Relaxed structures: Ga8P7As

One point defect at a time was put into Ga8P7As: P vacancy (site 2 of 3); As-on-Ga antisite (site 4 of 4); P interstitial. The perfect cell has 32 atoms. Its lattice was held, and the atoms relaxed.

A neutral P vacancy (site 2 of 3) in Ga8P7As (Fmm2), 32-atom cell, relaxed in r2SCAN:
31
Lattice="7.7471 0 0 0 -7.7462 5.4763 0 -7.7462 -5.4763" pbc="T T T"
P 1.971 -9.652 -4.107
P 5.811 -9.659 -4.102
Ga 0.035 -9.659 -2.763
Ga 3.87 -9.668 -2.706
Ga 0.041 -5.753 -2.724
Ga 3.914 -5.82 -2.724
P 3.805 -11.704 -1.52
P 7.735 -11.605 -1.381
As 0.16 -7.702 -1.26
P 3.937 -7.744 -1.334
P 0.15 -3.896 -1.265
P 3.952 -3.902 -1.339
Ga 5.725 -11.653 -0.059
Ga 1.928 -15.468 -0.003
Ga 5.772 -15.466 -0.008
Ga 1.968 -11.642 -0.046
Ga 5.859 -7.775 0.023
Ga 5.906 -3.852 -0.012
Ga 2.127 -3.962 0.196
Ga 2.163 -7.633 0.263
P 5.691 -5.8 1.314
P 1.962 -13.541 1.374
P 5.84 -13.542 1.374
P 1.973 -9.738 1.367
P 5.816 -9.741 1.37
Ga 3.408 -5.738 2.189
Ga 0.042 -9.761 2.737
Ga 3.876 -9.747 2.748
Ga 7.287 -5.827 2.976
As 3.814 -7.626 3.951
P 7.731 -7.793 4.102

A neutral P vacancy (site 2 of 3) in Ga8P7As (Fmm2), 32-atom cell, relaxed in PBEsol:
31
Lattice="7.7306 0 0 0 -7.7226 5.4662 0 -7.7226 -5.4662" pbc="T T T"
P 1.967 -9.628 -4.104
P 5.797 -9.63 -4.096
Ga 0.034 -9.625 -2.759
Ga 3.86 -9.635 -2.697
Ga 3.906 -5.805 -2.72
Ga 0.04 -5.733 -2.717
P 3.797 -11.677 -1.528
P 7.721 -11.565 -1.38
As 0.166 -7.676 -1.252
P 3.924 -7.715 -1.324
P 0.159 -3.884 -1.255
P 3.943 -3.894 -1.331
Ga 1.967 -11.606 -0.05
Ga 5.713 -11.619 -0.066
Ga 1.928 -15.419 -0.004
Ga 5.76 -15.419 -0.012
Ga 5.846 -7.751 0.023
Ga 5.898 -3.842 -0.011
Ga 2.125 -3.97 0.203
Ga 2.159 -7.586 0.281
P 5.666 -5.782 1.316
P 1.958 -13.496 1.375
P 5.828 -13.501 1.37
P 1.966 -9.705 1.365
P 5.804 -9.714 1.364
Ga 3.384 -5.716 2.177
Ga 0.039 -9.741 2.731
Ga 3.869 -9.719 2.743
Ga 7.279 -5.811 2.965
As 3.805 -7.592 3.933
P 7.72 -7.781 4.094

A neutral As-on-Ga antisite (site 4 of 4) in Ga8P7As (Fmm2), 32-atom cell, relaxed in r2SCAN:
32
Lattice="7.7471 0 0 0 -7.7462 5.4763 0 -7.7462 -5.4763" pbc="T T T"
Ga 1.884 -7.752 -5.47
Ga 5.863 -7.752 -5.47
P 1.94 -9.675 -4.106
P 5.808 -9.675 -4.106
Ga 0 -9.71 -2.777
Ga 3.874 -9.69 -2.735
As 3.874 -5.839 -2.745
Ga 0 -5.741 -2.75
P 0 -11.612 -1.413
P 3.874 -11.605 -1.377
As 0 -7.736 -1.361
P 0 -3.857 -1.345
P 3.874 -3.816 -1.309
P 3.874 -7.881 -1.244
Ga 1.919 -11.59 -0.05
Ga 5.828 -11.59 -0.05
Ga 1.926 -3.867 0.017
Ga 5.821 -3.867 0.017
Ga 1.957 -7.766 0.074
Ga 5.79 -7.766 0.074
P 1.831 -13.521 1.277
P 5.916 -13.521 1.277
P 1.921 -9.718 1.387
P 5.826 -9.718 1.387
P 1.937 -5.797 1.376
P 5.81 -5.797 1.376
Ga 3.874 -9.732 2.704
Ga 0 -5.814 2.738
Ga 3.874 -5.754 2.718
Ga 0 -9.704 2.752
P 0 -7.76 4.081
As 3.874 -7.743 4.1

A neutral As-on-Ga antisite (site 4 of 4) in Ga8P7As (Fmm2), 32-atom cell, relaxed in PBEsol:
32
Lattice="7.7306 0 0 0 -7.7226 5.4662 0 -7.7226 -5.4662" pbc="T T T"
Ga 1.879 -7.73 -5.458
Ga 5.852 -7.73 -5.458
P 1.936 -9.647 -4.099
P 5.794 -9.647 -4.099
Ga 0 -9.684 -2.774
Ga 3.865 -9.657 -2.734
As 3.865 -5.824 -2.743
Ga 0 -5.721 -2.743
P 0 -11.58 -1.408
P 3.865 -11.565 -1.374
As 0 -7.713 -1.358
P 0 -3.843 -1.341
P 3.865 -3.813 -1.307
P 3.865 -7.845 -1.25
Ga 1.916 -11.555 -0.05
Ga 5.815 -11.555 -0.05
Ga 1.922 -3.857 0.016
Ga 5.809 -3.857 0.016
Ga 1.954 -7.739 0.075
Ga 5.777 -7.739 0.075
P 1.829 -13.481 1.277
P 5.901 -13.481 1.277
P 1.918 -9.689 1.383
P 5.813 -9.689 1.383
P 1.932 -5.779 1.376
P 5.798 -5.779 1.376
Ga 0 -9.673 2.745
Ga 3.865 -9.709 2.697
Ga 0 -5.798 2.735
Ga 3.865 -5.734 2.714
P 0 -7.737 4.075
As 3.865 -7.722 4.092

A neutral P interstitial in Ga8P7As (Fmm2), 32-atom cell, relaxed in r2SCAN:
33
Lattice="7.7471 0 0 0 -7.7462 5.4763 0 -7.7462 -5.4763" pbc="T T T"
Ga 5.853 -7.719 -5.455
Ga 7.744 -9.752 -2.896
Ga 3.925 -9.718 -2.917
Ga 3.976 -5.707 -2.93
Ga 7.722 -5.678 -2.902
P 4.174 -7.747 -1.71
As 7.567 -7.734 -1.579
P 3.88 -11.465 -1.369
P 7.703 -11.498 -1.359
P 3.889 -3.943 -1.379
P 7.739 -3.908 -1.374
P 2.128 -7.047 -1.341
Ga 1.919 -11.541 -0.07
Ga 5.815 -3.92 -0.055
Ga 1.886 -15.45 0.026
Ga 5.796 -11.445 -0.039
Ga 1.937 -3.956 -0.041
Ga 5.734 -7.708 0.091
Ga 1.88 -7.666 0.749
P 5.856 -13.415 1.184
P 5.842 -1.987 1.234
P 1.956 -13.468 1.283
P 1.949 -1.947 1.281
P 5.786 -9.635 1.43
P 5.765 -5.759 1.408
P 1.904 -9.784 1.534
P 1.858 -5.593 1.681
Ga 3.885 -9.739 2.811
Ga 7.689 -9.687 2.836
Ga 3.889 -5.674 2.836
Ga 7.62 -5.726 2.885
As 3.87 -7.714 4.128
P 7.734 -7.719 4.122

A neutral P interstitial in Ga8P7As (Fmm2), 32-atom cell, relaxed in PBEsol:
33
Lattice="7.7306 0 0 0 -7.7226 5.4662 0 -7.7226 -5.4662" pbc="T T T"
Ga 1.882 -7.685 -5.431
Ga 5.843 -7.703 -5.446
Ga 0.012 -9.726 -2.893
Ga 3.905 -9.684 -2.913
Ga 3.994 -5.683 -2.937
Ga 7.704 -5.66 -2.894
P 4.162 -7.714 -1.704
As 7.551 -7.714 -1.562
P 7.688 -11.464 -1.355
P 3.867 -11.424 -1.364
P 2.117 -6.969 -1.357
P 3.885 -3.934 -1.379
P 7.721 -3.894 -1.371
Ga 1.913 -11.525 -0.068
Ga 1.934 -3.976 -0.052
Ga 5.804 -3.903 -0.052
Ga 5.783 -11.396 -0.044
Ga 5.71 -7.681 0.103
Ga 1.868 -7.651 0.73
P 5.858 -13.372 1.163
P 5.831 -1.977 1.247
P 1.96 -13.438 1.299
P 1.947 -1.96 1.263
P 5.771 -9.604 1.436
P 5.75 -5.735 1.41
P 1.898 -9.769 1.523
P 1.848 -5.578 1.686
Ga 3.87 -9.71 2.806
Ga 7.675 -9.655 2.828
Ga 3.88 -5.652 2.832
Ga 7.594 -5.712 2.885
As 3.858 -7.688 4.122
P 7.723 -7.697 4.116
